Relaxed structures from a DFT study of Ba on Ga's site in GaN (P63mc)

They can include metastable forms and reference structures, such as a clean host or a free molecule. Learned potentials proposed many of the starting structures, and made any amorphous part.

A periodic cell (BaGa35N36, charge -1), relaxed in r2SCAN:
72
Lattice="9.5516 0 0 4.7758 8.2719 0 0 0 10.3689" pbc="T T T"
Ba 9.541 1.827 0.176
N 3.173 1.831 1.935
N 6.391 1.829 1.935
N 4.783 4.595 1.941
N 7.982 4.581 1.937
N 11.136 4.582 1.936
N 6.37 7.372 1.936
N 9.557 7.351 1.931
N 12.743 7.371 1.934
Ga 4.781 0.917 2.566
Ga 3.184 3.672 2.571
Ga 6.38 3.671 2.571
Ga 4.781 6.44 2.571
Ga 7.965 6.433 2.567
Ga 11.148 6.432 2.567
Ga 1.652 0.889 2.73
Ga 7.913 0.887 2.731
N 9.558 1.837 2.678
Ga 9.559 3.736 2.73
N 4.786 0.917 4.513
N 3.198 3.681 4.519
N 6.375 3.68 4.52
N 4.786 6.433 4.519
N 7.971 6.436 4.514
N 11.151 6.437 4.513
N 1.679 0.879 4.658
N 7.893 0.878 4.657
N 9.563 3.766 4.658
Ga 9.561 1.841 5.054
Ga 3.232 1.852 5.196
Ga 6.34 1.853 5.196
Ga 4.786 4.598 5.174
Ga 7.942 4.623 5.197
Ga 11.183 4.623 5.197
Ga 6.386 7.318 5.196
Ga 12.737 7.316 5.196
Ga 9.562 7.355 5.168
N 9.554 1.832 7.101
N 3.224 1.862 7.113
N 6.336 1.862 7.112
N 4.784 4.595 7.128
N 7.929 4.61 7.114
N 11.189 4.608 7.114
N 6.371 7.308 7.114
N 12.744 7.304 7.113
N 9.558 7.35 7.124
Ga 1.626 0.903 7.685
Ga 7.932 0.898 7.68
Ga 9.559 3.703 7.688
Ga 4.78 0.918 7.786
Ga 3.195 3.677 7.775
Ga 6.372 3.676 7.775
Ga 4.783 6.429 7.774
Ga 7.965 6.43 7.785
Ga 11.149 6.428 7.786
N 7.648 0.736 9.534
N 1.911 0.752 9.538
N 9.569 4.032 9.538
N 4.781 0.913 9.724
N 3.2 3.681 9.732
N 6.382 3.675 9.732
N 4.787 6.442 9.732
N 7.974 6.436 9.724
N 11.146 6.433 9.725
Ga 3.226 1.821 10.33
Ga 6.338 1.814 10.329
Ga 7.979 4.638 10.33
Ga 11.152 4.634 10.331
Ga 6.419 7.341 10.329
Ga 12.703 7.333 10.329
Ga 9.561 7.353 10.34
Ga 4.79 4.601 10.359

A periodic cell (BaGa35N36, charge +1), relaxed in r2SCAN:
72
Lattice="9.5516 0 0 4.7758 8.2719 0 0 0 10.3689" pbc="T T T"
Ga 6.206 1.847 0.013
Ga 3.228 1.894 0.038
Ga 7.986 4.633 0.018
Ga 11.205 4.593 0.033
Ga 12.654 7.206 0.012
Ga 6.423 7.342 0.018
N 6.411 1.844 1.943
N 4.818 4.617 1.937
N 9.574 7.361 1.934
N 12.764 7.381 1.942
N 3.23 1.863 1.974
N 8.004 4.602 1.961
N 11.191 4.615 1.972
N 6.401 7.381 1.96
N 9.63 1.877 2.246
Ga 4.806 0.914 2.592
Ga 3.232 3.701 2.606
Ga 6.403 3.696 2.587
Ga 7.988 6.445 2.598
Ga 4.813 6.45 2.588
Ga 11.158 6.454 2.593
Ga 1.667 0.929 2.67
Ga 7.986 0.93 2.671
Ga 9.602 3.728 2.667
N 4.792 0.92 4.528
N 3.223 3.696 4.545
N 6.391 3.696 4.527
N 4.807 6.441 4.529
N 7.982 6.442 4.542
N 11.155 6.441 4.529
N 1.631 0.923 4.615
N 7.971 0.923 4.603
N 9.577 3.701 4.614
Ga 6.355 1.868 5.149
Ga 12.755 7.323 5.149
Ga 3.222 1.863 5.183
Ga 9.58 1.85 5.208
Ga 4.808 4.611 5.189
Ga 7.973 4.613 5.189
Ga 11.186 4.61 5.184
Ga 6.393 7.35 5.19
Ga 9.57 7.36 5.18
N 3.196 1.862 7.118
N 6.311 1.865 7.079
N 4.796 4.604 7.145
N 7.96 4.598 7.133
N 11.172 4.584 7.119
N 6.376 7.342 7.134
N 12.732 7.285 7.081
N 9.557 7.35 7.131
N 9.513 1.806 7.221
Ga 7.837 0.846 7.602
Ga 1.645 0.907 7.732
Ga 9.571 3.714 7.737
Ga 4.756 0.917 7.758
Ga 3.206 3.685 7.774
Ga 6.38 3.676 7.764
Ga 4.785 6.44 7.764
Ga 7.966 6.43 7.766
Ga 11.134 6.409 7.762
N 7.384 0.593 9.507
N 1.868 0.85 9.668
N 4.711 0.893 9.703
N 3.24 3.707 9.731
N 6.414 3.657 9.73
N 9.625 3.917 9.668
N 7.96 6.425 9.715
N 11.091 6.378 9.707
N 4.782 6.487 9.731
Ba 9.258 1.634 10.24
Ga 4.824 4.625 10.363
Ga 9.543 7.342 10.356

A periodic cell (BaGa35N36, charge +1, atomic moments summing to 1.5 μB), relaxed in r2SCAN:
72
Lattice="9.5516 0 0 4.7758 8.2719 0 0 0 10.3689" pbc="T T T"
Ba 9.437 1.808 0.072
N 3.183 1.837 1.942
N 6.392 1.831 1.936
N 4.785 4.597 1.924
N 7.981 4.582 1.938
N 11.143 4.586 1.94
N 6.372 7.366 1.941
N 9.555 7.351 1.921
N 12.744 7.368 1.936
N 9.57 1.833 2.481
Ga 4.781 0.911 2.574
Ga 3.196 3.679 2.578
Ga 6.373 3.678 2.575
Ga 4.784 6.431 2.577
Ga 7.97 6.434 2.574
Ga 11.141 6.436 2.572
Ga 1.665 0.885 2.708
Ga 7.912 0.884 2.718
Ga 9.565 3.738 2.707
N 4.782 0.917 4.511
N 3.2 3.683 4.516
N 6.37 3.683 4.514
N 4.785 6.431 4.516
N 7.969 6.437 4.515
N 11.147 6.438 4.51
N 1.634 0.902 4.636
N 7.936 0.904 4.638
N 9.56 3.712 4.634
Ga 9.563 1.839 5.177
Ga 3.222 1.858 5.176
Ga 6.34 1.859 5.169
Ga 4.784 4.6 5.171
Ga 7.939 4.616 5.174
Ga 11.182 4.616 5.17
Ga 6.378 7.323 5.181
Ga 12.74 7.316 5.169
Ga 9.558 7.356 5.16
N 3.205 1.86 7.101
N 6.327 1.86 7.096
N 4.779 4.596 7.126
N 7.931 4.609 7.104
N 11.176 4.604 7.096
N 6.364 7.323 7.11
N 12.735 7.307 7.097
N 9.551 7.352 7.113
N 9.54 1.83 7.186
Ga 7.892 0.88 7.638
Ga 1.641 0.895 7.686
Ga 9.555 3.73 7.661
Ga 11.137 6.426 7.75
Ga 4.765 0.917 7.752
Ga 3.19 3.679 7.757
Ga 6.365 3.678 7.753
Ga 4.777 6.43 7.756
Ga 7.96 6.435 7.75
N 7.54 0.68 9.528
N 1.9 0.771 9.58
N 9.572 4.054 9.553
N 4.759 0.905 9.698
N 3.197 3.684 9.719
N 6.387 3.671 9.719
N 7.968 6.444 9.7
N 11.12 6.429 9.698
N 4.78 6.454 9.72
Ga 4.789 4.605 10.349
Ga 9.549 7.356 10.342
Ga 6.269 1.844 10.36
Ga 3.234 1.851 10.362
Ga 11.186 4.637 10.36
Ga 7.938 4.654 10.358
Ga 6.402 7.323 10.36
Ga 12.693 7.268 10.36

A periodic cell (BaGa35N36, atomic moments summing to 0.7 μB), relaxed in r2SCAN:
72
Lattice="9.5516 0 0 4.7758 8.2719 0 0 0 10.3689" pbc="T T T"
Ga 6.252 1.844 0.004
Ga 3.227 1.862 0.009
Ga 7.99 4.636 0
Ga 11.171 4.605 0.006
Ga 12.672 7.247 0.002
Ga 6.435 7.339 0.001
N 6.403 1.838 1.948
N 4.803 4.61 1.936
N 9.568 7.358 1.932
N 12.754 7.38 1.947
N 3.206 1.85 1.961
N 7.993 4.596 1.957
N 11.167 4.602 1.96
N 6.389 7.378 1.956
N 9.592 1.857 2.381
Ga 4.793 0.916 2.581
Ga 3.211 3.691 2.587
Ga 6.393 3.689 2.581
Ga 4.801 6.448 2.581
Ga 7.98 6.441 2.586
Ga 11.152 6.443 2.581
Ga 1.646 0.923 2.691
Ga 7.966 0.921 2.705
Ga 9.583 3.714 2.686
N 4.79 0.918 4.521
N 3.214 3.692 4.53
N 6.384 3.691 4.524
N 4.798 6.438 4.525
N 7.979 6.441 4.532
N 11.153 6.441 4.522
N 1.641 0.912 4.635
N 7.949 0.911 4.637
N 9.573 3.716 4.632
Ga 9.574 1.848 5.188
Ga 3.225 1.861 5.183
Ga 6.349 1.863 5.165
Ga 4.798 4.607 5.183
Ga 7.964 4.614 5.189
Ga 11.184 4.615 5.185
Ga 6.39 7.341 5.189
Ga 12.748 7.321 5.166
Ga 9.566 7.359 5.179
N 3.211 1.865 7.109
N 6.321 1.867 7.09
N 4.792 4.602 7.138
N 7.947 4.604 7.12
N 11.181 4.594 7.111
N 6.376 7.327 7.121
N 12.738 7.293 7.093
N 9.559 7.352 7.131
N 9.535 1.819 7.198
Ga 7.872 0.867 7.626
Ga 1.653 0.9 7.716
Ga 9.567 3.725 7.727
Ga 4.765 0.92 7.773
Ga 3.201 3.683 7.775
Ga 6.379 3.679 7.769
Ga 4.787 6.437 7.769
Ga 7.967 6.429 7.777
Ga 11.142 6.414 7.774
N 7.436 0.624 9.498
N 1.922 0.785 9.601
N 9.593 3.979 9.609
N 4.745 0.906 9.715
N 3.221 3.697 9.733
N 6.401 3.67 9.732
N 7.968 6.426 9.718
N 11.117 6.399 9.716
N 4.788 6.476 9.733
Ba 9.376 1.685 10.32
Ga 9.55 7.347 10.346
Ga 4.808 4.618 10.359

A periodic cell (BaGa35N36, atomic moments summing to 0.7 μB), relaxed in r2SCAN:
72
Lattice="9.5516 0 0 4.7758 8.2719 0 0 0 10.3689" pbc="T T T"
Ga 3.214 1.81 0.018
Ga 6.32 1.791 0.012
Ga 4.816 4.577 0.021
Ga 7.938 4.702 0.017
Ga 11.23 4.66 0.025
Ga 12.737 7.299 0.022
Ga 6.393 7.358 0.016
Ga 9.568 7.364 0.009
Ba 9.46 2.023 0.08
N 3.19 1.811 1.98
N 6.406 1.805 1.972
N 4.803 4.569 1.967
N 8.004 4.563 1.968
N 11.152 4.558 1.973
N 6.386 7.339 1.98
N 9.571 7.335 1.962
N 12.756 7.329 1.978
N 9.564 1.792 2.512
Ga 4.794 0.9 2.607
Ga 3.209 3.648 2.608
Ga 6.396 3.647 2.603
Ga 4.8 6.41 2.612
Ga 7.983 6.419 2.604
Ga 11.155 6.414 2.604
Ga 1.647 0.871 2.728
Ga 7.937 0.857 2.742
Ga 9.576 3.687 2.747
N 6.39 3.663 4.548
N 7.983 6.426 4.548
N 11.159 6.424 4.545
N 4.795 0.904 4.552
N 3.217 3.665 4.551
N 4.801 6.412 4.556
N 1.652 0.885 4.667
N 7.937 0.878 4.673
N 9.576 3.708 4.673
Ga 3.228 1.836 5.219
Ga 6.36 1.835 5.216
Ga 9.569 1.817 5.183
Ga 4.803 4.581 5.207
Ga 7.953 4.608 5.205
Ga 11.201 4.605 5.203
Ga 6.392 7.318 5.218
Ga 9.573 7.343 5.202
Ga 12.755 7.304 5.212
N 3.219 1.848 7.146
N 6.353 1.846 7.144
N 7.937 4.615 7.133
N 11.208 4.611 7.127
N 6.372 7.32 7.145
N 12.76 7.301 7.135
N 9.554 1.841 7.196
N 4.799 4.582 7.163
N 9.567 7.345 7.156
Ga 7.928 0.872 7.726
Ga 9.575 3.738 7.654
Ga 1.639 0.893 7.755
Ga 4.784 0.914 7.807
Ga 3.209 3.667 7.8
Ga 6.386 3.664 7.797
Ga 4.793 6.418 7.805
Ga 7.966 6.44 7.799
Ga 11.163 6.433 7.801
N 9.599 4.209 9.524
N 7.65 0.688 9.6
N 1.83 0.794 9.632
N 4.767 0.914 9.748
N 11.148 6.442 9.744
N 7.968 6.476 9.744
N 6.424 3.65 9.761
N 3.214 3.667 9.761
N 4.798 6.415 9.763

A periodic cell (BaGa69N70, charge -1), relaxed in r2SCAN:
140
Lattice="9.5516 5.5146 -5.1844 3.1839 11.0292 5.1844 11.1435 -2.7573 5.1844" pbc="T T T"
N 7.953 4.604 -3.232
N 11.139 4.611 -3.23
Ga 6.365 3.67 -2.584
Ga 9.548 3.695 -2.59
N 9.55 7.353 -2.59
Ga 7.908 6.404 -2.464
Ga 11.192 6.408 -2.459
N 18.721 3.455 -0.795
N 6.365 3.67 -0.629
N 9.543 3.689 -0.635
N 12.706 3.67 -0.646
N 15.817 3.668 -0.638
N 14.337 6.439 -0.626
N 12.729 9.186 -0.622
N 11.154 11.952 -0.626
N 7.89 6.394 -0.53
N 11.214 6.394 -0.523
N 9.553 9.271 -0.523
Ga 9.551 7.352 -0.117
Ga 3.274 1.808 -0.005
Ga 6.413 1.842 0.023
Ga 9.555 1.848 -0.01
Ga 12.75 1.841 -0.015
Ga 4.773 4.594 0.01
Ga 11.137 4.568 0.05
Ga 14.276 4.599 0.009
Ga 17.417 4.56 -0.016
Ga 15.932 7.349 0.009
Ga 7.934 10.118 0.05
Ga 14.317 10.104 0.016
Ga 12.739 12.88 0.009
Ga 7.947 4.572 0.05
Ga 6.341 7.353 0.05
Ga 12.763 7.36 0.052
Ga 11.164 10.13 0.052
N 9.526 1.854 1.924
N 12.77 1.858 1.92
N 9.55 7.352 1.917
N 4.765 -0.916 1.952
N 3.178 1.833 1.963
N 6.37 1.843 1.975
N 15.925 1.842 1.958
N 1.584 4.593 1.963
N 4.768 4.591 1.967
N 7.952 4.585 1.989
N 11.139 4.577 1.992
N 14.323 4.603 1.959
N 17.514 4.586 1.953
N 19.114 7.342 1.955
N 6.354 7.352 1.99
N 12.75 7.364 1.993
N 15.933 7.354 1.962
N 7.942 10.115 1.992
N 11.161 10.118 1.994
N 14.329 10.111 1.967
N 17.505 10.112 1.965
N 9.556 12.861 1.959
N 12.743 12.879 1.963
N 15.918 12.861 1.965
Ga 4.779 0.918 2.603
Ga 7.967 0.914 2.595
Ga 14.328 0.919 2.593
Ga 11.15 0.99 2.555
Ga 3.173 3.67 2.603
Ga 6.36 3.676 2.615
Ga 9.543 3.67 2.626
Ga 12.74 3.677 2.619
Ga 15.912 3.678 2.6
Ga 4.772 6.428 2.615
Ga 7.971 6.44 2.582
Ga 11.131 6.438 2.574
Ga 14.34 6.433 2.601
Ga 17.525 6.423 2.595
Ga 6.358 9.188 2.626
Ga 9.549 9.177 2.575
Ga 12.748 9.198 2.627
Ga 15.918 9.193 2.608
Ga 19.1 9.186 2.589
Ga 14.328 11.947 2.608
Ga 7.963 11.952 2.619
Ga 11.15 11.96 2.601
Ga 17.518 11.952 2.592
Ga 15.913 14.706 2.589
Ga 20.697 6.489 2.726
N 11.151 1.345 4.398
N 5.151 11.74 4.397
N 7.967 6.437 4.543
N 11.142 6.444 4.531
N 14.347 6.45 4.54
N 17.519 6.419 4.549
N 9.56 9.183 4.532
N 19.085 9.167 4.538
N 17.511 11.946 4.532
N 20.637 11.863 4.546
N 11.168 11.955 4.54
N 7.974 0.91 4.555
N 14.322 0.915 4.556
N 6.356 3.675 4.565
N 15.912 3.676 4.556
N 9.511 3.751 4.566
N 12.779 3.762 4.562
N 4.77 6.423 4.565
N 6.414 9.117 4.566
N 3.185 9.207 4.555
N 12.747 9.197 4.574
N 15.919 9.197 4.561
N 8.058 11.942 4.562
N 14.334 11.944 4.561
Ga 9.541 1.922 5.177
Ga 12.754 1.93 5.179
Ga 7.934 4.623 5.196
Ga 11.143 4.612 5.179
Ga 14.353 4.632 5.208
Ga 6.38 7.317 5.196
Ga 12.739 7.341 5.164
Ga 9.558 7.356 5.181
Ga 15.93 7.35 5.174
Ga 4.845 10.058 5.177
Ga 7.975 10.102 5.179
Ga 11.136 10.118 5.164
Ga 14.332 10.113 5.233
Ga 17.522 10.12 5.169
Ga 20.673 10.063 5.193
Ga 22.209 12.803 5.168
Ga 19.093 12.862 5.183
Ba 11.135 -0.927 5.29
N 11.14 4.585 7.136
N 12.731 7.312 7.1
N 15.92 7.323 7.108
N 9.555 7.355 7.136
N 11.106 10.127 7.1
N 17.546 10.129 7.105
N 14.332 4.596 7.159
N 14.327 10.11 7.206
Ga 12.668 9.152 7.732
Ga 15.984 9.161 7.739
Ga 12.736 3.68 7.787
Ga 11.139 6.424 7.783
Ga 14.327 6.443 7.78
Ga 9.54 9.192 7.783

A periodic cell (BaGa69N70, charge +1, atomic moments summing to 1.5 μB), relaxed in r2SCAN:
140
Lattice="9.5516 5.5146 -5.1844 3.1839 11.0292 5.1844 11.1435 -2.7573 5.1844" pbc="T T T"
N 7.951 4.596 -3.24
N 11.133 4.603 -3.236
N 9.554 7.345 -2.696
Ga 6.351 3.658 -2.589
Ga 9.549 3.677 -2.593
Ga 7.865 6.373 -2.469
Ga 11.236 6.382 -2.49
N 18.654 3.407 -0.817
N 12.703 3.673 -0.655
N 15.816 3.653 -0.657
N 6.369 3.674 -0.639
N 9.54 3.682 -0.644
N 7.933 6.417 -0.556
N 11.173 6.417 -0.56
N 14.331 6.436 -0.636
N 9.553 9.219 -0.557
N 12.733 9.187 -0.629
N 11.147 11.943 -0.635
Ga 3.252 1.825 -0.008
Ga 6.396 1.84 0.01
Ga 9.547 1.84 -0.018
Ga 12.742 1.839 -0.023
Ga 4.783 4.597 0.007
Ga 7.951 4.57 0.035
Ga 11.129 4.568 0.027
Ga 14.269 4.6 -0.003
Ga 17.355 4.585 -0.006
Ga 6.344 7.36 0.038
Ga 9.554 7.35 0.016
Ga 12.759 7.365 0.037
Ga 15.922 7.355 0.002
Ga 7.929 10.109 0.034
Ga 11.168 10.121 0.039
Ga 14.324 10.107 0.011
Ga 12.74 12.865 0.004
N 4.757 -0.915 1.945
N 15.922 1.84 1.949
N 9.526 1.856 1.925
N 12.767 1.858 1.916
N 14.324 4.602 1.944
N 17.515 4.586 1.943
N 19.111 7.335 1.945
N 9.551 12.857 1.946
N 3.183 1.839 1.958
N 6.37 1.844 1.963
N 1.593 4.592 1.956
N 4.772 4.594 1.959
N 7.95 4.595 1.971
N 11.139 4.587 1.968
N 6.359 7.351 1.973
N 9.548 7.352 1.963
N 12.742 7.358 1.977
N 15.93 7.351 1.953
N 7.946 10.11 1.973
N 11.15 10.111 1.979
N 14.325 10.108 1.962
N 17.502 10.104 1.957
N 12.737 12.872 1.955
N 15.911 12.858 1.958
Ga 11.151 0.992 2.522
Ga 4.786 0.918 2.594
Ga 7.959 0.918 2.581
Ga 14.327 0.918 2.588
Ga 3.187 3.674 2.603
Ga 6.362 3.677 2.605
Ga 9.541 3.682 2.598
Ga 12.739 3.683 2.599
Ga 15.899 3.67 2.596
Ga 4.773 6.429 2.606
Ga 7.956 6.436 2.598
Ga 11.14 6.433 2.591
Ga 14.336 6.433 2.591
Ga 17.512 6.429 2.594
Ga 6.357 9.187 2.61
Ga 9.545 9.189 2.593
Ga 12.742 9.195 2.616
Ga 15.914 9.19 2.604
Ga 19.095 9.19 2.584
Ga 7.958 11.949 2.606
Ga 14.323 11.942 2.603
Ga 17.508 11.945 2.585
Ga 11.143 11.955 2.593
Ga 15.914 14.697 2.58
Ga 20.703 6.532 2.704
N 11.169 1.329 4.402
N 5.05 11.807 4.441
N 7.979 0.904 4.547
N 14.333 0.922 4.548
N 9.524 3.741 4.544
N 15.922 3.677 4.546
N 12.773 3.751 4.545
N 7.958 6.436 4.547
N 11.139 6.441 4.536
N 14.342 6.445 4.532
N 17.511 6.42 4.541
N 3.178 9.201 4.547
N 9.55 9.186 4.539
N 19.083 9.159 4.531
N 17.5 11.938 4.527
N 20.626 11.864 4.529
N 11.155 11.954 4.534
N 6.363 3.674 4.555
N 4.773 6.426 4.556
N 6.394 9.141 4.553
N 12.742 9.195 4.57
N 15.912 9.194 4.559
N 8.027 11.947 4.55
N 14.327 11.941 4.56
Ba 10.988 -0.911 5.228
Ga 9.525 1.931 5.176
Ga 12.793 1.932 5.183
Ga 7.937 4.619 5.192
Ga 11.148 4.613 5.176
Ga 14.353 4.627 5.195
Ga 6.371 7.332 5.193
Ga 12.737 7.339 5.154
Ga 9.55 7.355 5.177
Ga 15.921 7.352 5.174
Ga 4.824 10.074 5.172
Ga 7.964 10.109 5.175
Ga 11.13 10.118 5.155
Ga 14.329 10.11 5.218
Ga 17.513 10.112 5.169
Ga 20.669 10.053 5.184
Ga 22.207 12.73 5.179
Ga 19.076 12.848 5.18
N 11.138 4.577 7.128
N 14.333 4.594 7.146
N 9.545 7.348 7.128
N 12.725 7.305 7.098
N 15.916 7.331 7.114
N 11.098 10.124 7.1
N 17.534 10.125 7.108
N 14.31 10.11 7.217
Ga 12.658 9.144 7.663
Ga 15.977 9.165 7.747
Ga 12.74 3.688 7.781
Ga 11.124 6.413 7.761
Ga 14.326 6.435 7.77
Ga 9.523 9.183 7.758

A periodic cell (BaGa69N70, atomic moments summing to 0.7 μB), relaxed in r2SCAN:
140
Lattice="9.5516 5.5146 -5.1844 3.1839 11.0292 5.1844 11.1435 -2.7573 5.1844" pbc="T T T"
N 7.943 4.605 -3.244
N 11.129 4.606 -3.231
N 9.564 7.362 -2.8
Ga 6.351 3.668 -2.585
Ga 9.542 3.688 -2.593
Ga 7.927 6.418 -2.488
Ga 11.178 6.421 -2.498
N 18.563 3.368 -0.861
N 15.79 3.649 -0.656
N 6.364 3.673 -0.635
N 9.533 3.681 -0.642
N 12.69 3.665 -0.649
N 7.922 6.413 -0.563
N 11.18 6.408 -0.555
N 14.327 6.433 -0.63
N 9.548 9.235 -0.557
N 12.726 9.186 -0.622
N 11.143 11.949 -0.631
Ga 3.259 1.827 0.009
Ga 6.397 1.841 0.014
Ga 9.543 1.841 -0.012
Ga 12.73 1.834 -0.015
Ga 4.774 4.595 0.011
Ga 7.946 4.579 0.034
Ga 11.121 4.575 0.03
Ga 14.251 4.598 0.004
Ga 17.331 4.583 -0.001
Ga 6.344 7.35 0.033
Ga 9.553 7.355 -0.031
Ga 12.747 7.357 0.036
Ga 15.919 7.352 0.005
Ga 7.931 10.101 0.029
Ga 11.152 10.12 0.035
Ga 14.314 10.103 0.013
Ga 12.734 12.87 0.004
N 4.746 -0.918 1.943
N 9.524 1.845 1.929
N 12.756 1.846 1.924
N 15.914 1.837 1.949
N 17.508 4.579 1.942
N 9.543 7.349 1.941
N 3.184 1.837 1.968
N 6.365 1.84 1.967
N 1.59 4.598 1.968
N 4.767 4.591 1.964
N 7.947 4.587 1.974
N 11.132 4.576 1.975
N 14.317 4.595 1.951
N 6.354 7.346 1.973
N 15.924 7.348 1.956
N 19.102 7.337 1.954
N 12.739 7.356 1.982
N 7.938 10.111 1.975
N 11.148 10.113 1.982
N 14.32 10.107 1.965
N 17.495 10.103 1.961
N 9.546 12.862 1.951
N 12.733 12.877 1.956
N 15.904 12.859 1.961
Ga 4.774 0.916 2.599
Ga 7.954 0.914 2.583
Ga 14.321 0.916 2.597
Ga 11.143 0.985 2.567
Ga 3.174 3.672 2.605
Ga 6.357 3.675 2.607
Ga 9.535 3.67 2.61
Ga 12.732 3.672 2.61
Ga 15.902 3.668 2.6
Ga 4.768 6.427 2.606
Ga 7.956 6.432 2.587
Ga 11.13 6.428 2.579
Ga 14.331 6.428 2.592
Ga 17.514 6.423 2.591
Ga 6.354 9.18 2.608
Ga 9.54 9.183 2.578
Ga 12.736 9.192 2.617
Ga 15.908 9.186 2.605
Ga 19.089 9.177 2.587
Ga 7.955 11.948 2.61
Ga 14.316 11.942 2.605
Ga 17.5 11.943 2.585
Ga 11.14 11.957 2.592
Ga 15.9 14.702 2.587
Ga 20.699 6.473 2.682
N 11.158 1.262 4.44
N 5.102 11.78 4.433
N 7.968 0.897 4.547
N 7.952 6.427 4.541
N 11.128 6.428 4.528
N 14.335 6.438 4.533
N 17.506 6.415 4.543
N 3.17 9.214 4.547
N 9.541 9.178 4.528
N 19.072 9.157 4.535
N 20.606 11.85 4.527
N 17.487 11.934 4.528
N 11.154 11.953 4.533
N 14.33 0.919 4.553
N 6.353 3.672 4.558
N 9.51 3.726 4.553
N 12.767 3.735 4.554
N 15.913 3.674 4.55
N 4.765 6.425 4.557
N 6.395 9.126 4.551
N 12.732 9.189 4.572
N 15.904 9.188 4.561
N 8.033 11.945 4.554
N 14.318 11.935 4.561
Ga 12.725 7.326 5.144
Ga 11.116 10.116 5.144
Ba 10.954 -1.048 5.162
Ga 9.541 1.905 5.184
Ga 12.758 1.901 5.192
Ga 7.933 4.61 5.194
Ga 11.137 4.594 5.172
Ga 14.341 4.618 5.198
Ga 6.369 7.32 5.194
Ga 9.543 7.347 5.17
Ga 15.917 7.343 5.172
Ga 20.659 10.043 5.188
Ga 4.836 10.062 5.184
Ga 7.958 10.106 5.173
Ga 14.32 10.106 5.225
Ga 17.506 10.108 5.168
Ga 22.181 12.718 5.182
Ga 19.062 12.845 5.18
N 11.129 4.571 7.127
N 9.537 7.345 7.125
N 12.714 7.291 7.085
N 15.912 7.325 7.112
N 11.077 10.124 7.085
N 17.531 10.124 7.107
N 14.327 4.593 7.152
N 14.299 10.092 7.22
Ga 12.629 9.132 7.634
Ga 15.979 9.158 7.745
Ga 12.731 3.678 7.783
Ga 11.114 6.403 7.758
Ga 14.319 6.434 7.768
Ga 9.51 9.182 7.759

A periodic cell (BaGa35N36, charge +1, net moment 2 μB), relaxed in HSE06:
72
Lattice="9.5516 0 0 4.7758 8.2719 0 0 0 10.3689" pbc="T T T"
Ga 6.257 1.86 0.025
Ga 7.892 4.666 0.031
Ga 11.216 4.652 0.018
Ga 12.711 7.254 0.016
N 3.188 1.833 1.947
N 4.782 4.593 1.93
N 11.143 4.584 1.949
N 9.557 7.348 1.931
N 6.375 7.355 1.946
N 12.745 7.36 1.946
N 6.386 1.832 1.952
N 7.973 4.581 1.956
N 9.564 1.832 2.376
Ga 4.777 0.909 2.584
Ga 3.196 3.669 2.581
Ga 6.367 3.675 2.588
Ga 4.789 6.43 2.581
Ga 7.969 6.436 2.585
Ga 11.141 6.434 2.583
Ga 1.627 0.902 2.681
Ga 7.947 0.904 2.698
Ga 9.561 3.694 2.695
N 4.782 0.914 4.521
N 3.199 3.68 4.522
N 6.368 3.682 4.525
N 4.786 6.43 4.522
N 7.971 6.438 4.523
N 11.146 6.438 4.519
N 1.637 0.899 4.622
N 7.934 0.901 4.632
N 9.56 3.715 4.631
Ga 9.567 1.834 5.138
Ga 3.215 1.85 5.174
Ga 6.341 1.853 5.166
Ga 4.781 4.599 5.171
Ga 7.941 4.617 5.168
Ga 11.179 4.614 5.166
Ga 6.379 7.33 5.176
Ga 12.741 7.318 5.165
Ga 9.558 7.355 5.165
N 3.209 1.859 7.104
N 6.327 1.859 7.099
N 4.776 4.595 7.132
N 7.926 4.611 7.104
N 11.176 4.608 7.102
N 6.365 7.319 7.109
N 12.736 7.307 7.1
N 9.551 7.351 7.122
N 9.546 1.83 7.194
Ga 7.895 0.882 7.601
Ga 9.551 3.732 7.608
Ga 1.654 0.885 7.698
Ga 11.139 6.431 7.75
Ga 4.764 0.917 7.757
Ga 3.191 3.675 7.758
Ga 6.361 3.678 7.752
Ga 4.78 6.428 7.758
Ga 7.958 6.438 7.753
N 7.537 0.686 9.535
N 9.552 4.115 9.546
N 1.889 0.769 9.592
N 4.78 0.903 9.707
N 3.19 3.672 9.724
N 6.383 3.668 9.723
N 7.984 6.428 9.707
N 11.132 6.434 9.707
N 4.788 6.451 9.725
Ba 9.448 1.845 10.322
Ga 3.228 1.826 10.367
Ga 4.782 4.602 10.359
Ga 6.413 7.335 10.365
Ga 9.552 7.356 10.356
